Relaxed structures: Ba2BiNbO6

In Ba2BiNbO6, every Ba atom was replaced by Ca or Pb. Each began in the structure of Ba2BiNbO6, and the atoms and the lattice relaxed within its symmetry.

Pb2BiNbO6 (P4/mmm), held on the lattice of Ba2BiNbO6, relaxed in PBE (VASP):
{"group": "P4/mmm", "cell": {"a": 4.333, "c": 8.66}, "sites": [["Bi", "1b", 0, 0, 0.5], ["Nb", "1a", 0, 0, 0], ["O", "2e", 0, 0.5, 0.5], ["O", "2f", 0, 0.5, 0], ["O", "2g", 0, 0, 0.2231], ["Pb", "2h", 0.5, 0.5, 0.251]]}
